Relaxed structures: PtHg2GaPb2

One point defect at a time was put into PtHg2GaPb2: Pt-on-Ga antisite; Pt vacancy; Pb vacancy. The perfect cell has 24 atoms. Its lattice was held, and the atoms relaxed.

A neutral Pt-on-Ga antisite in PtHg2GaPb2 (R-3m), 24-atom cell, relaxed in PBE:
{"group": "R-3m", "cell": {"a": 9.453, "c": 24.521}, "sites": [["Ga", "9e", 0, 0.5, 0], ["Hg", "6c", 0, 0, 0.3777], ["Hg", "18h", 0.0063, 0.5031, 0.6255], ["Pb", "6c", 0, 0, 0.1196], ["Pb", "18h", 0.003, 0.5015, 0.8746], ["Pt", "3a", 0, 0, 0], ["Pt", "3b", 0, 0, 0.5], ["Pt", "9d", 0, 0.5, 0.5]]}

A neutral Pt vacancy in PtHg2GaPb2 (R-3m), 24-atom cell, relaxed in PBE:
23
Lattice="0 -9.453 0 0 4.7265 8.1866 -8.1735 -4.7265 -2.7289" pbc="T T T"
Pt -8.167 -9.45 -2.715
Pb -7.245 -11.962 -1.436
Pb -7.246 -6.938 -1.436
Ga -4.141 -11.79 -1.338
Ga -4.138 -7.119 -1.329
Hg -2.649 -9.454 0.016
Hg -3.043 -4.724 0.096
Hg -5.245 -7.231 1.296
Hg -5.242 -2.216 1.295
Pt -8.163 -7.084 1.382
Pt -8.159 -2.361 1.381
Ga -4.135 -9.448 2.709
Pb -7.083 -4.723 2.747
Ga -4.066 -4.723 2.747
Pb -0.895 -4.724 2.747
Pb -7.242 -9.449 2.917
Pb -1.104 0.004 2.856
Hg -3.043 -7.02 4.067
Hg -3.046 -2.425 4.069
Hg -5.092 -0.003 5.473
Hg -5.246 -4.723 5.642
Pb -1.107 -2.266 6.782
Pb -1.108 2.27 6.78

A neutral Pb vacancy in PtHg2GaPb2 (R-3m), 24-atom cell, relaxed in PBE:
{"group": "R3m", "cell": {"a": 9.453, "c": 24.521}, "sites": [["Ga", "3a", 0, 0, 0.9985], ["Ga", "9b", 0.0361, 0.5181, 0.0021], ["Hg", "3a", 0, 0, 0.3943], ["Hg", "3a", 0, 0, 0.6275], ["Hg", "9b", 0.0275, 0.5138, 0.3746], ["Hg", "9b", 0.0415, 0.5208, 0.6107], ["Pb", "3a", 0, 0, 0.1172], ["Pb", "9b", 0.0039, 0.502, 0.8774], ["Pb", "9b", 0.1745, 0.349, 0.4659], ["Pt", "3a", 0, 0, 0.5101], ["Pt", "9b", 0.1744, 0.3488, 0.8284]]}
